Relaxed structures: CrIrGa2

In CrIrGa2, one Ga atom in 16 was replaced by Al, Si or Ge. All runs used one cell of 32 atoms, in which the atoms and the lattice relaxed.

CrIrGa2 (Fm-3m), spin-polarized, relaxed in r2SCAN:
{"group": "Fm-3m", "cell": {"a": 6.081}, "sites": [["Cr", "4a", 0, 0, 0], ["Ga", "8c", 0.25, 0.25, 0.25], ["Ir", "4b", 0, 0, 0.5]]}

Al substituting for Ga in CrIrGa2 (Fm-3m), 1 in 16, spin-polarized, relaxed in r2SCAN:
{"group": "F-43m", "cell": {"a": 12.154}, "sites": [["Al", "4a", 0, 0, 0], ["Cr", "16e", 0.1247, 0.1247, 0.6247], ["Cr", "16e", 0.1259, 0.1259, 0.1259], ["Ga", "4b", 0, 0, 0.5], ["Ga", "4c", 0.25, 0.25, 0.25], ["Ga", "4d", 0.25, 0.25, 0.75], ["Ga", "24f", 0, 0, 0.2487], ["Ga", "24g", 0.0004, 0.25, 0.75], ["Ir", "16e", 0.1242, 0.1242, 0.8758], ["Ir", "16e", 0.125, 0.125, 0.375]]}

Al substituting for Ga in CrIrGa2 (Fm-3m), 1 in 16, spin-polarized, relaxed in PBEsol:
{"group": "F-43m", "cell": {"a": 12.045}, "sites": [["Al", "4a", 0, 0, 0], ["Cr", "16e", 0.1247, 0.1247, 0.6247], ["Cr", "16e", 0.1264, 0.1264, 0.1264], ["Ga", "4b", 0, 0, 0.5], ["Ga", "4c", 0.25, 0.25, 0.25], ["Ga", "4d", 0.25, 0.25, 0.75], ["Ga", "24f", 0, 0, 0.2486], ["Ga", "24g", 0.0005, 0.25, 0.75], ["Ir", "16e", 0.1242, 0.1242, 0.8758], ["Ir", "16e", 0.1249, 0.1249, 0.3751]]}

Si substituting for Ga in CrIrGa2 (Fm-3m), 1 in 16, spin-polarized, relaxed in r2SCAN:
{"group": "F-43m", "cell": {"a": 12.159}, "sites": [["Cr", "16e", 0.1238, 0.1238, 0.1238], ["Cr", "16e", 0.1259, 0.1259, 0.6259], ["Ga", "4b", 0, 0, 0.5], ["Ga", "4c", 0.25, 0.25, 0.25], ["Ga", "4d", 0.25, 0.25, 0.75], ["Ga", "24f", 0, 0, 0.2523], ["Ga", "24g", 0.0002, 0.25, 0.25], ["Ir", "16e", 0.12, 0.12, 0.88], ["Ir", "16e", 0.1253, 0.1253, 0.3747], ["Si", "4a", 0, 0, 0]]}

Si substituting for Ga in CrIrGa2 (Fm-3m), 1 in 16, spin-polarized, relaxed in PBEsol:
{"group": "F-43m", "cell": {"a": 12.028}, "sites": [["Cr", "16e", 0.1236, 0.1236, 0.1236], ["Cr", "16e", 0.1261, 0.1261, 0.6261], ["Ga", "4b", 0, 0, 0.5], ["Ga", "4c", 0.25, 0.25, 0.25], ["Ga", "4d", 0.25, 0.25, 0.75], ["Ga", "24f", 0, 0, 0.2528], ["Ga", "24g", 0.0007, 0.25, 0.75], ["Ir", "16e", 0.1202, 0.1202, 0.8798], ["Ir", "16e", 0.1257, 0.1257, 0.3743], ["Si", "4a", 0, 0, 0]]}

Ge substituting for Ga in CrIrGa2 (Fm-3m), 1 in 16, spin-polarized, relaxed in r2SCAN:
{"group": "F-43m", "cell": {"a": 12.182}, "sites": [["Cr", "16e", 0.1244, 0.1244, 0.1244], ["Cr", "16e", 0.1256, 0.1256, 0.6256], ["Ga", "4b", 0, 0, 0.5], ["Ga", "4c", 0.25, 0.25, 0.25], ["Ga", "4d", 0.25, 0.25, 0.75], ["Ga", "24f", 0, 0, 0.2524], ["Ga", "24g", 0.0003, 0.25, 0.25], ["Ge", "4a", 0, 0, 0], ["Ir", "16e", 0.1239, 0.1239, 0.8761], ["Ir", "16e", 0.1252, 0.1252, 0.3748]]}

Ge substituting for Ga in CrIrGa2 (Fm-3m), 1 in 16, spin-polarized, relaxed in PBEsol:
{"group": "F-43m", "cell": {"a": 12.057}, "sites": [["Cr", "16e", 0.1237, 0.1237, 0.1237], ["Cr", "16e", 0.1254, 0.1254, 0.6254], ["Ga", "4b", 0, 0, 0.5], ["Ga", "4c", 0.25, 0.25, 0.25], ["Ga", "4d", 0.25, 0.25, 0.75], ["Ga", "24f", 0, 0, 0.2519], ["Ga", "24g", 0.0007, 0.25, 0.25], ["Ge", "4a", 0, 0, 0], ["Ir", "16e", 0.1248, 0.1248, 0.8752], ["Ir", "16e", 0.125, 0.125, 0.375]]}
